Relaxed structures: Sr2RuAlO6

Biaxial strain was applied to Sr2RuAlO6 in the (001) plane. Positive strain is tensile. The atoms and the rest of the lattice relaxed, so that the only stress is the imposed one.

Sr2RuAlO6 (Fm-3m), spin-polarized, not the ground state, relaxed in MS1 (VASP):
{"group": "Fm-3m", "cell": {"a": 7.74}, "sites": [["Al", "4a", 0, 0, 0], ["O", "24e", 0, 0, 0.247], ["Ru", "4b", 0, 0, 0.5], ["Sr", "8c", 0.25, 0.25, 0.25]]}

Sr2RuAlO6 (Fm-3m), spin-polarized, not the ground state, relaxed in HSE12s (our DFT code):
{"group": "Fm-3m", "cell": {"a": 7.639}, "sites": [["Al", "4a", 0, 0, 0], ["O", "24e", 0, 0, 0.2486], ["Ru", "4b", 0, 0, 0.5], ["Sr", "8c", 0.25, 0.25, 0.25]]}

Sr2RuAlO6 (Fm-3m), +0.5% biaxial strain in the (001) plane, spin-polarized, not the ground state, relaxed in HSE06 (our DFT code):
{"group": "I4/mmm", "cell": {"a": 5.456, "c": 7.649}, "sites": [["Al", "2a", 0, 0, 0], ["O", "4e", 0, 0, 0.2478], ["O", "8h", 0.2489, 0.2489, 0], ["Ru", "2b", 0, 0, 0.5], ["Sr", "4d", 0, 0.5, 0.25]]}

Sr2RuAlO6 (Fm-3m), +0.5% biaxial strain in the (001) plane, spin-polarized, not the ground state, relaxed in PBEsol (our DFT code):
{"group": "I4/mmm", "cell": {"a": 5.448, "c": 7.639}, "sites": [["Al", "2a", 0, 0, 0], ["O", "4e", 0, 0, 0.2466], ["O", "8h", 0.2474, 0.2474, 0], ["Ru", "2b", 0, 0, 0.5], ["Sr", "4d", 0, 0.5, 0.25]]}

Sr2RuAlO6 (Fm-3m), +0.5% biaxial strain in the (001) plane, spin-polarized, not the ground state, relaxed in r2SCAN (our DFT code):
{"group": "I4/mmm", "cell": {"a": 5.472, "c": 7.672}, "sites": [["Al", "2a", 0, 0, 0], ["O", "4e", 0, 0, 0.2467], ["O", "8h", 0.2476, 0.2476, 0], ["Ru", "2b", 0, 0, 0.5], ["Sr", "4d", 0, 0.5, 0.25]]}

Sr2RuAlO6 (Fm-3m), +0.5% biaxial strain in the (001) plane, spin-polarized, not the ground state, relaxed in MS1 (VASP):
{"group": "I4/mmm", "cell": {"a": 5.501, "c": 7.711}, "sites": [["Al", "2a", 0, 0, 0], ["O", "4e", 0, 0, 0.2465], ["O", "8h", 0.2474, 0.2474, 0], ["Ru", "2b", 0, 0, 0.5], ["Sr", "4d", 0, 0.5, 0.25]]}

Sr2RuAlO6 (Fm-3m), +0.5% biaxial strain in the (001) plane, spin-polarized, not the ground state, relaxed in HSE12s (our DFT code):
{"group": "I4/mmm", "cell": {"a": 5.429, "c": 7.61}, "sites": [["Al", "2a", 0, 0, 0], ["O", "4e", 0, 0, 0.2481], ["O", "8h", 0.2491, 0.2491, 0], ["Ru", "2b", 0, 0, 0.5], ["Sr", "4d", 0, 0.5, 0.25]]}

Sr2RuAlO6 (Fm-3m), +1% biaxial strain in the (001) plane, spin-polarized, not the ground state, relaxed in MS1 (VASP):
{"group": "I4/mmm", "cell": {"a": 5.528, "c": 7.682}, "sites": [["Al", "2a", 0, 0, 0], ["O", "4e", 0, 0, 0.246], ["O", "8h", 0.2479, 0.2479, 0], ["Ru", "2b", 0, 0, 0.5], ["Sr", "4d", 0, 0.5, 0.25]]}

Sr2RuAlO6 (Fm-3m), +1% biaxial strain in the (001) plane, spin-polarized, not the ground state, relaxed in HSE12s (our DFT code):
{"group": "I4/mmm", "cell": {"a": 5.456, "c": 7.582}, "sites": [["Al", "2a", 0, 0, 0], ["O", "4e", 0, 0, 0.2475], ["O", "8h", 0.2497, 0.2497, 0], ["Ru", "2b", 0, 0, 0.5], ["Sr", "4d", 0, 0.5, 0.25]]}

Sr2RuAlO6 (Fm-3m), +1.5% biaxial strain in the (001) plane, spin-polarized, not the ground state, relaxed in HSE06 (our DFT code):
{"group": "I4/mmm", "cell": {"a": 5.511, "c": 7.594}, "sites": [["Al", "2a", 0, 0, 0], ["O", "4e", 0, 0, 0.2467], ["O", "8h", 0.2499, 0.2499, 0], ["Ru", "2b", 0, 0, 0.5], ["Sr", "4d", 0, 0.5, 0.25]]}

Sr2RuAlO6 (Fm-3m), +1.5% biaxial strain in the (001) plane, spin-polarized, not the ground state, relaxed in PBEsol (our DFT code):
{"group": "I4/mmm", "cell": {"a": 5.502, "c": 7.587}, "sites": [["Al", "2a", 0, 0, 0], ["O", "4e", 0, 0, 0.2458], ["O", "8h", 0.2482, 0.2482, 0], ["Ru", "2b", 0, 0, 0.5], ["Sr", "4d", 0, 0.5, 0.25]]}

Sr2RuAlO6 (Fm-3m), +1.5% biaxial strain in the (001) plane, spin-polarized, not the ground state, relaxed in r2SCAN (our DFT code):
{"group": "I4/mmm", "cell": {"a": 5.527, "c": 7.619}, "sites": [["Al", "2a", 0, 0, 0], ["O", "4e", 0, 0, 0.2457], ["O", "8h", 0.2485, 0.2485, 0], ["Ru", "2b", 0, 0, 0.5], ["Sr", "4d", 0, 0.5, 0.25]]}

Sr2RuAlO6 (Fm-3m), +1.5% biaxial strain in the (001) plane, spin-polarized, not the ground state, relaxed in MS1 (VASP):
{"group": "I4/mmm", "cell": {"a": 5.555, "c": 7.655}, "sites": [["Al", "2a", 0, 0, 0], ["O", "4e", 0, 0, 0.2455], ["O", "8h", 0.2483, 0.2483, 0], ["Ru", "2b", 0, 0, 0.5], ["Sr", "4d", 0, 0.5, 0.25]]}

Sr2RuAlO6 (Fm-3m), +1.5% biaxial strain in the (001) plane, spin-polarized, not the ground state, relaxed in HSE12s (our DFT code):
{"group": "I4/mmm", "cell": {"a": 5.483, "c": 7.555}, "sites": [["Al", "2a", 0, 0, 0], ["O", "4e", 0, 0, 0.247], ["O", "8h", 0.2498, 0.2498, 0.5], ["Ru", "2b", 0, 0, 0.5], ["Sr", "4d", 0, 0.5, 0.25]]}

Sr2RuAlO6 (Fm-3m), +1.5% biaxial strain in the (001) plane, other dimensions held, spin-polarized, not the ground state, relaxed in HSE06 (our DFT code):
{"group": "I4/mmm", "cell": {"a": 5.511, "c": 7.678}, "sites": [["Al", "2a", 0, 0, 0], ["O", "4e", 0, 0, 0.2477], ["O", "8h", 0.2497, 0.2497, 0], ["Ru", "2b", 0, 0, 0.5], ["Sr", "4d", 0, 0.5, 0.25]]}

Sr2RuAlO6 (Fm-3m), +1.5% biaxial strain in the (001) plane, other dimensions held, spin-polarized, not the ground state, relaxed in PBEsol (our DFT code):
{"group": "I4/mmm", "cell": {"a": 5.502, "c": 7.667}, "sites": [["Al", "2a", 0, 0, 0], ["O", "4e", 0, 0, 0.2466], ["O", "8h", 0.2481, 0.2481, 0], ["Ru", "2b", 0, 0, 0.5], ["Sr", "4d", 0, 0.5, 0.25]]}

Sr2RuAlO6 (Fm-3m), +1.5% biaxial strain in the (001) plane, other dimensions held, spin-polarized, not the ground state, relaxed in r2SCAN (our DFT code):
{"group": "I4/mmm", "cell": {"a": 5.527, "c": 7.701}, "sites": [["Al", "2a", 0, 0, 0], ["O", "4e", 0, 0, 0.2466], ["O", "8h", 0.2483, 0.2483, 0], ["Ru", "2b", 0, 0, 0.5], ["Sr", "4d", 0, 0.5, 0.25]]}

Sr2RuAlO6 (Fm-3m), +1.5% biaxial strain in the (001) plane, other dimensions held, spin-polarized, not the ground state, relaxed in HSE12s (our DFT code):
{"group": "I4/mmm", "cell": {"a": 5.483, "c": 7.64}, "sites": [["Al", "2a", 0, 0, 0], ["O", "4e", 0, 0, 0.248], ["O", "8h", 0.25, 0.25, 0], ["Ru", "2b", 0, 0, 0.5], ["Sr", "4d", 0, 0.5, 0.25]]}
